Relaxed structures: NbS

In NbS, one Nb atom in 18 was replaced by Ce, Gd or Er. All runs used one cell of 36 atoms, in which the atoms and the lattice relaxed.

NbS (P3m1), relaxed in PBEsol:
{"group": "P3m1", "cell": {"a": 3.264, "c": 3.287}, "sites": [["Nb", "1a", 0, 0, 0.0003], ["S", "1b", "1/3", "2/3", 0.4997]]}

NbS (P3m1), relaxed in HSE12:
{"group": "P3m1", "cell": {"a": 3.264, "c": 3.288}, "sites": [["Nb", "1a", 0, 0, 0.0003], ["S", "1b", "1/3", "2/3", 0.4997]]}

Ce substituting for Nb in NbS (P3m1), 1 in 18, relaxed in PBEsol:
{"group": "R3m", "cell": {"a": 9.867, "c": 19.893}, "sites": [["Ce", "3a", 0, 0, 0], ["Nb", "3a", 0, 0, 0.168], ["Nb", "3a", 0, 0, 0.3332], ["Nb", "3a", 0, 0, 0.4994], ["Nb", "3a", 0, 0, 0.6665], ["Nb", "3a", 0, 0, 0.8326], ["Nb", "18c", 0.0031, 0.336, 0.1667], ["Nb", "18c", 0.0066, 0.3348, 0.3334], ["S", "9b", 0.2172, 0.4344, 0.581], ["S", "9b", 0.2175, 0.435, 0.7533], ["S", "9b", 0.2199, 0.11, 0.5823], ["S", "9b", 0.2214, 0.1107, 0.7511], ["S", "9b", 0.2215, 0.443, 0.9166], ["S", "9b", 0.2221, 0.1111, 0.4156]]}

Ce substituting for Nb in NbS (P3m1), 1 in 18, relaxed in HSE06:
{"group": "R3m", "cell": {"a": 9.889, "c": 19.911}, "sites": [["Ce", "3a", 0, 0, 0], ["Nb", "3a", 0, 0, 0.1675], ["Nb", "3a", 0, 0, 0.3332], ["Nb", "3a", 0, 0, 0.4995], ["Nb", "3a", 0, 0, 0.6665], ["Nb", "3a", 0, 0, 0.8326], ["Nb", "18c", 0.0034, 0.3362, 0.1667], ["Nb", "18c", 0.0061, 0.3342, 0.3335], ["S", "9b", 0.217, 0.434, 0.5813], ["S", "9b", 0.2173, 0.4346, 0.7531], ["S", "9b", 0.22, 0.11, 0.5824], ["S", "9b", 0.2215, 0.4431, 0.9165], ["S", "9b", 0.2216, 0.1108, 0.7511], ["S", "9b", 0.2218, 0.1109, 0.4156]]}

Gd substituting for Nb in NbS (P3m1), 1 in 18, spin-polarized, relaxed in PBEsol:
{"group": "R3m", "cell": {"a": 9.858, "c": 19.823}, "sites": [["Gd", "3a", 0, 0, 0], ["Nb", "3a", 0, 0, 0.1677], ["Nb", "3a", 0, 0, 0.333], ["Nb", "3a", 0, 0, 0.4994], ["Nb", "3a", 0, 0, 0.6669], ["Nb", "3a", 0, 0, 0.8328], ["Nb", "18c", 0.0026, 0.3353, 0.1667], ["Nb", "18c", 0.0059, 0.3343, 0.3334], ["S", "9b", 0.2182, 0.4363, 0.5817], ["S", "9b", 0.2185, 0.437, 0.7524], ["S", "9b", 0.2202, 0.1101, 0.5825], ["S", "9b", 0.2216, 0.4433, 0.9166], ["S", "9b", 0.2218, 0.1109, 0.751], ["S", "9b", 0.2221, 0.111, 0.4157]]}

Gd substituting for Nb in NbS (P3m1), 1 in 18, spin-polarized, relaxed in HSE12:
{"group": "R3m", "cell": {"a": 9.871, "c": 19.841}, "sites": [["Gd", "3a", 0, 0, 0], ["Nb", "3a", 0, 0, 0.1675], ["Nb", "3a", 0, 0, 0.333], ["Nb", "3a", 0, 0, 0.4994], ["Nb", "3a", 0, 0, 0.6666], ["Nb", "3a", 0, 0, 0.8328], ["Nb", "18c", 0.0033, 0.3359, 0.1667], ["Nb", "18c", 0.0064, 0.3335, 0.3335], ["S", "9b", 0.2175, 0.4349, 0.5815], ["S", "9b", 0.218, 0.4361, 0.7528], ["S", "9b", 0.22, 0.11, 0.5825], ["S", "9b", 0.2216, 0.1108, 0.4155], ["S", "9b", 0.2216, 0.4432, 0.9164], ["S", "9b", 0.2218, 0.1109, 0.7512]]}

Gd substituting for Nb in NbS (P3m1), 1 in 18, spin-polarized, relaxed in HSE06:
{"group": "R3m", "cell": {"a": 9.886, "c": 19.865}, "sites": [["Gd", "3a", 0, 0, 0], ["Nb", "3a", 0, 0, 0.1676], ["Nb", "3a", 0, 0, 0.3331], ["Nb", "3a", 0, 0, 0.4995], ["Nb", "3a", 0, 0, 0.6666], ["Nb", "3a", 0, 0, 0.8328], ["Nb", "18c", 0.0031, 0.3358, 0.1666], ["Nb", "18c", 0.0064, 0.3336, 0.3335], ["S", "9b", 0.2176, 0.4351, 0.5815], ["S", "9b", 0.2181, 0.4362, 0.7527], ["S", "9b", 0.2202, 0.1101, 0.5825], ["S", "9b", 0.2217, 0.4433, 0.9165], ["S", "9b", 0.2217, 0.1108, 0.4156], ["S", "9b", 0.2217, 0.1108, 0.7511]]}
